Orthorhombic Mn2SeO4 from first principles

The starting structure is that of Ag2SO4 (Fddd), with Ag replaced by Mn, and S replaced by Se.

VASP relaxed the atoms and the lattice in PBE+U, with PBE PAW potentials (O, Mn_pv, Se), a 520 eV cutoff, Gaussian smearing of 0.05 eV, U = 3.9 eV on Mn d and 5×5×5 k-points along the computed cell's own vectors. r2SCAN was run once at that geometry, with no U, from the same starting spins. The spins are collinear and spin–orbit coupling is left out, so no moment has an orbital part. An atom's moment is the part within a sphere round it, so the atoms' moments needn't add up to the cell's. In a test, such moments on V to Ni lay typically 0.2 to 0.4 μB from measured ordered moments. In a test, a search of spin orders like the one below ended with antiparallel spins for three in four known antiferromagnets, and with parallel ones for seven in eight ferromagnets.

Computing times, on virtual CPUs of a shared Intel Xeon server
Method | k-points | Work | Runs | Total CPU time
PBE+U (VASP) | 5×5×5 | 1 cell of 14 atoms, relaxed | 10 | 81 min
r2SCAN (VASP) | 5×5×5 | 1 cell of 14 atoms, fixed geometry | 1 | 29 min
A total includes any relaxation, mostly from another method's geometry, and further runs for band edges, spin states, other properties or references, whose cells and meshes can differ.

A machine-learned potential finds that the relaxed structure, once disturbed, distorts and gains about 183 meV per atom or more. The atoms moved far, or the cell changed much in shape, as it relaxed. So its bonds may not be those of the starting structure. The PBE+U formation energy is against the pure elements, each relaxed by the same method but with no U on Mn. It includes the fitted corrections of Wang et al. (2021) that the Materials Project uses: −0.687 eV for each O and −1.668 eV for each Mn. In a test on known compounds, such values lay typically 0.05 eV per atom from measured enthalpies, and over 0.18 in one case of ten. It doesn't show whether the crystal is stable against other compounds.

The crystal is orthorhombic (Fddd). Its 14-atom cell in extended XYZ format, in Å:
14
Lattice="0 5.2349 5.5927 3.1728 0 5.5927 3.1728 5.2349 0" pbc="T T T"
O 2.628 6.47 7.509
O 2.628 4 3.676
O 3.718 6.47 3.676
O 3.718 4 7.509
O 5.305 6.618 6.473
O 5.305 9.087 10.305
O 4.214 9.087 6.473
O 4.214 6.618 10.305
Mn 4.759 9.844 8.389
Mn 4.759 5.861 8.389
Mn 3.173 3.243 5.593
Mn 3.173 7.226 5.593
Se 1.586 2.617 2.796
Se 0 0 0

Spin moments in μB, in the same order of atoms:
PBE+U: 0.01 −0.01 0.01 −0.01 −0.01 0.01 0.01 −0.01 4.61 −4.61 −4.61 4.61 0.00 0.00
r2SCAN: 0.03 −0.03 0.03 −0.03 −0.03 0.03 0.03 −0.03 4.51 −4.51 −4.51 4.51 0.00 0.00

Net spin moment of the 14-atom cell: PBE+U gives 0.00 μB, r2SCAN gives 0.00 μB
Formation energy: PBE+U gives −1.419 eV/atom
Volume: PBE+U gives 13.27 Å³ per atom

In PBE+U the state given has antiparallel spins that cancel, and a gap at the computed k-points. Its spins started with sizes of 5 μB on Mn. The crystal was first relaxed from a start with parallel spins, and two other patterns of signs were then tried at that geometry. The lower lay 19 meV per atom of Mn below the first state, so it was relaxed in its turn and is the one given. The first had parallel spins, with a net moment of 20.00 μB for this cell. An order that wasn't tried may lie lower. The relaxation kept the symmetry of the atoms and their starting spins. Any distortions of under 0.02 Å were then averaged out.